Ti2Pt2SeS3Te4 (P1)

This crystal was built from ZrPtSe2Te2 (Cm; itself made from PtSe2 by substitution) by replacing Zr by Ti, then replacing 75% of the Se by S in an ordered pattern.

We optimised the atoms and lattice with plane-wave r2SCAN+rVV10 in VASP. For comparison we relaxed it with rev-vdW-DF2 (VASP).

Computing times, on virtual CPUs of a shared Intel Xeon server
Method | k-points | One run
r2SCAN+rVV10 (VASP) | 6×6×5 | 5.7 min on 16 CPUs
rev-vdW-DF2 (VASP) | 6×6×5 | 3.2 min on 16 CPUs
HSE06 (VASP) | 3×3×3 | 20 min on 16 CPUs
One run is the wall time to compute the 12-atom cell from scratch, at fixed geometry with those k-points, plus any analysis of its bands, orbitals and charges, which differs between methods.

The formation energy's elemental references include the S8 molecule. The density of states is a broadened average over interpolated bands, and can be 20% or more from the value at the Fermi level itself.

The crystal is triclinic (P1). Its primitive cell in extended XYZ format, in Å:
12
Lattice="-3.7432 1.8435 -5.6646 6.7768 1.8469 0.1779 3.0309 -3.6917 -5.4882" pbc="T T T"
S 5.407 0.003 -6.646
S 2.387 -0.005 -1.165
S 2.235 1.85 -7.153
Se 2.104 -1.85 -7.239
Ti 4.431 1.846 -7.794
Ti 4.451 -1.847 -7.8
Te 0.777 0.007 -4.386
Te 3.812 -0.009 -9.873
Te 3.773 -1.844 -3.955
Te 3.803 1.842 -3.914
Pt 0.091 -0.018 -0.216
Pt 3.116 0.018 -5.709

Formation energy (eV/atom): r2SCAN+rVV10 gives −0.823, rev-vdW-DF2 gives −0.749
Volume per atom (Å³): r2SCAN+rVV10 gives 23.21, rev-vdW-DF2 gives 22.61
Density of states within 0.4 eV of E_F (states/eV per atom): r2SCAN+rVV10 gives 0.23, rev-vdW-DF2 gives 0.29

It has no band gap in r2SCAN+rVV10, and the states at the Fermi level are mainly Te p and Pt d.

Its r2SCAN+rVV10 energy of mixing from TiPtSe2Te2 and TiPtS2Te2 in the Cm structure is −5 meV/atom.